Relaxed structures: C6NH6Br3

In C6NH6Br3, one Br atom in 6 (site 1 of 3) was replaced by S or I. All runs used one cell of 32 atoms, in which the atoms and the lattice relaxed.

S substituting for Br (site 1 of 3) in C6NH6Br3 (P21/m), 1 in 6, spin-polarized, relaxed in r2SCAN+D3(BJ) (VASP):
32
Lattice="0 -6.4807 0 -8.2761 0 0.0388 2.3706 0 -8.1146" pbc="T T T"
Br -0.155 -1.62 -7.678
H 0.037 -5.711 -7.649
H -1.407 -4.86 -7.59
H 0.037 -4.01 -7.649
N -0.409 -4.86 -7.263
S -5.892 -4.86 -6.164
H -5.917 -1.62 -6.107
C -0.306 -4.86 -5.815
H -2.434 -4.86 -5.539
Br -2.999 -1.62 -5.47
C 0.989 -4.86 -5.237
C -1.459 -4.86 -5.065
C -5.819 -1.62 -5.028
H 0.336 -1.62 -4.758
C -4.574 -1.62 -4.415
C -6.967 -1.62 -4.242
C 1.054 -4.86 -3.823
C -1.333 -4.86 -3.672
H -6.249 -4.86 -3.307
C -0.088 -4.86 -3.046
C -4.445 -1.62 -3.032
C -6.859 -1.62 -2.859
Br -2.904 -4.86 -2.627
H -3.474 -1.62 -2.552
C -5.599 -1.62 -2.266
H -0.006 -4.86 -1.966
Br -0.121 -1.62 -1.795
N -5.488 -1.62 -0.818
H -4.486 -1.62 -0.506
Br -5.723 -4.86 -0.431
H -5.914 -2.48 -0.423
H -5.914 -0.76 -0.423

S substituting for Br (site 1 of 3) in C6NH6Br3 (P21/m), 1 in 6, spin-polarized, relaxed in rev-vdW-DF2 (VASP):
32
Lattice="0 -6.4543 0 -8.1686 0 -0.0175 2.2841 0 -8.2283" pbc="T T T"
Br -0.139 -1.614 -7.875
H -0.071 -5.699 -7.609
H -0.071 -3.983 -7.609
H -1.53 -4.841 -7.539
N -0.522 -4.841 -7.209
H -5.854 -1.614 -6.35
S -5.877 -4.841 -6.199
C -0.406 -4.841 -5.757
Br -2.912 -1.614 -5.757
H -2.545 -4.841 -5.454
C -5.741 -1.614 -5.263
C 0.901 -4.841 -5.192
C -1.555 -4.841 -4.99
H 0.298 -1.614 -4.904
C -4.481 -1.614 -4.667
C -6.881 -1.614 -4.456
C 0.982 -4.841 -3.774
C -1.412 -4.841 -3.594
H -6.198 -4.841 -3.322
C -4.33 -1.614 -3.281
C -6.751 -1.614 -3.071
C -0.154 -4.841 -2.981
H -3.341 -1.614 -2.816
Br -2.978 -4.841 -2.516
C -5.477 -1.614 -2.493
H -0.059 -4.841 -1.893
Br -0.111 -1.614 -1.913
N -5.347 -1.614 -1.042
H -4.333 -1.614 -0.731
H -5.774 -2.482 -0.631
H -5.774 -0.745 -0.631
Br -5.713 -4.841 -0.414

I substituting for Br (site 1 of 3) in C6NH6Br3 (P21/m), 1 in 6, relaxed in r2SCAN+D3(BJ) (VASP):
32
Lattice="0 -6.5282 0 -8.4198 0 0.0492 2.4184 0 -8.1564" pbc="T T T"
H -0.019 -5.752 -7.728
H -0.019 -4.04 -7.728
Br -0.194 -1.632 -7.689
H -1.444 -4.896 -7.626
N -0.441 -4.896 -7.325
I -5.752 -4.896 -6.503
H -6.077 -1.632 -6.043
C -0.299 -4.896 -5.877
H -2.425 -4.896 -5.56
Br -3.147 -1.632 -5.442
C 0.973 -4.896 -5.312
C -1.445 -4.896 -5.098
C -5.967 -1.632 -4.967
H 0.335 -1.632 -4.684
C -4.714 -1.632 -4.369
C -7.106 -1.632 -4.168
C 1.091 -4.896 -3.926
C -1.298 -4.896 -3.718
H -6.352 -4.896 -3.406
C -0.045 -4.896 -3.123
C -4.568 -1.632 -2.99
C -6.982 -1.632 -2.786
Br -2.864 -4.896 -2.645
H -3.59 -1.632 -2.521
C -5.715 -1.632 -2.211
H 0.064 -4.896 -2.046
Br -0.093 -1.632 -1.721
N -5.585 -1.632 -0.764
Br -5.751 -4.896 -0.547
H -4.577 -1.632 -0.461
H -6.01 -2.486 -0.366
H -6.01 -0.778 -0.366

I substituting for Br (site 1 of 3) in C6NH6Br3 (P21/m), 1 in 6, relaxed in rev-vdW-DF2 (VASP):
32
Lattice="0 -6.5365 0 -8.395 0 0.0266 2.3892 0 -8.1985" pbc="T T T"
H -0.039 -5.768 -7.747
H -0.039 -4.037 -7.747
Br -0.19 -1.634 -7.745
H -1.478 -4.902 -7.645
N -0.465 -4.902 -7.338
I -5.741 -4.902 -6.538
H -6.047 -1.634 -6.12
C -0.327 -4.902 -5.885
H -2.468 -4.902 -5.572
Br -3.102 -1.634 -5.512
C 0.947 -4.902 -5.313
C -1.481 -4.902 -5.105
C -5.938 -1.634 -5.035
H 0.326 -1.634 -4.734
C -4.681 -1.634 -4.433
C -7.083 -1.634 -4.235
C 1.063 -4.902 -3.923
C -1.336 -4.902 -3.72
H -6.348 -4.902 -3.419
C -0.08 -4.902 -3.119
C -4.537 -1.634 -3.048
C -6.96 -1.634 -2.848
Br -2.916 -4.902 -2.642
H -3.552 -1.634 -2.575
C -5.69 -1.634 -2.268
H 0.027 -4.902 -2.032
Br -0.108 -1.634 -1.751
N -5.563 -1.634 -0.815
Br -5.757 -4.902 -0.556
H -4.547 -1.634 -0.505
H -5.992 -2.498 -0.412
H -5.992 -0.77 -0.412
